K2CoZnF6 (P4/mmm)

The starting structure is that of K2MgCuF6 (P4/mmm), with Cu replaced by Co, and Mg replaced by Zn.

Method
VASP relaxed the atoms and the lattice in PBE+U, with PBE PAW potentials (F, K_sv, Co, Zn), a 520 eV cutoff, Gaussian smearing of 0.05 eV, U = 3.32 eV on Co d and 4×4×3 k-points along the computed cell's own vectors. r2SCAN was run once at that geometry, with no U, from the same starting spins. The spins are collinear and spin–orbit coupling is left out, so no moment has an orbital part. An atom's moment is the part within a sphere round it, so the atoms' moments needn't add up to the cell's. In a test, such moments on V to Ni lay typically 0.2 to 0.4 μB from measured ordered moments. In a test, a search of spin orders like the one below ended with antiparallel spins for three in four known antiferromagnets, and with parallel ones for seven in eight ferromagnets.

Computing times, on virtual CPUs of a shared server
Method | k-points | Work | Runs | Total CPU time
PBE+U (VASP) | 4×4×3 | 1 cell of 20 atoms, relaxed | 8 | 2.6 h
r2SCAN (VASP) | 4×4×3 | 1 cell of 20 atoms, fixed geometry | 1 | 70 min
A total includes any relaxation, mostly from another method's geometry, and further runs for band edges, spin states, other properties or references, whose cells and meshes can differ.

The PBE+U formation energy is against the pure elements, each relaxed by the same method but with no U on Co. It includes the fitted corrections of Wang et al. (2021) that the Materials Project uses: −0.462 eV for each F and −1.638 eV for each Co. In a test on known compounds, such values lay typically 0.05 eV per atom from measured enthalpies, and over 0.18 in one case of ten. It doesn't show whether the crystal is stable against other compounds.

Results
Net spin moment of the 20-atom cell: PBE+U gives 0.00 μB, r2SCAN gives 0.00 μB
Formation energy: PBE+U gives −2.737 eV/atom
Volume: PBE+U gives 14.01 Å³ per atom

In PBE+U the state given has antiparallel spins that cancel, and a gap at the computed k-points. Its spins started with sizes of 4 μB on Co. The cell was doubled to hold this order. The crystal was first relaxed from a start with parallel spins, and two other patterns of signs were then tried at that geometry. The lower lay 44 meV per atom of Co below the first state, so it was relaxed in its turn and is the one given. The first had parallel spins, with a net moment of 6.00 μB for this cell. An order that wasn't tried may lie lower. The relaxation kept the symmetry of the atoms and their starting spins. Any distortions of under 0.02 Å were then averaged out.

Structure
The crystal is tetragonal (P4/mmm). Its 20-atom cell in fractional coordinates:
a, b, c = 5.79, 5.79, 8.357 Å; α, β, γ = 90°, 90°, 90°
F 0 0 0.7486
F 0 0 0.2514
F 0.75 0.25 0
F 0.75 0.25 0.5
F 0.75 0.75 0
F 0.75 0.75 0.5
F 0.5 0.5 0.7486
F 0.5 0.5 0.2514
F 0.25 0.75 0
F 0.25 0.75 0.5
F 0.25 0.25 0
F 0.25 0.25 0.5
K 0.5 0 0.7466
K 0.5 0 0.2534
K 0 0.5 0.7466
K 0 0.5 0.2534
Co 0 0 0
Co 0.5 0.5 0
Zn 0 0 0.5
Zn 0.5 0.5 0.5

Spin moments in μB, in the same order of atoms:
PBE+U: 0.02 0.02 0.00 0.00 0.00 0.00 −0.02 −0.02 0.00 0.00 0.00 0.00 0.00 0.00 0.00 0.00 2.76 −2.76 0.01 −0.01
r2SCAN: 0.02 0.02 0.00 0.00 0.00 0.00 −0.02 −0.02 0.00 0.00 0.00 0.00 0.00 0.00 0.00 0.00 2.72 −2.72 0.01 −0.01